Relaxed structures: CaGeCl4

In CaGeCl4, every Ge atom was replaced by Sn or Pb. Each began in the structure of CaGeCl4, and the atoms and the lattice relaxed within its symmetry.

CaSnCl4 (P4/nmm), held on the lattice of CaGeCl4, relaxed in rev-vdW-DF2 (VASP):
{"group": "P4/nmm", "origin": 2, "cell": {"a": 5.109, "c": 11.029}, "sites": [["Ca", "2c", 0.25, 0.25, 0.6199], ["Cl", "2b", 0.25, 0.75, 0.5], ["Cl", "2c", 0.25, 0.25, 0.3255], ["Cl", "4f", 0.25, 0.75, 0.1664], ["Sn", "2c", 0.25, 0.25, 0.0871]]}
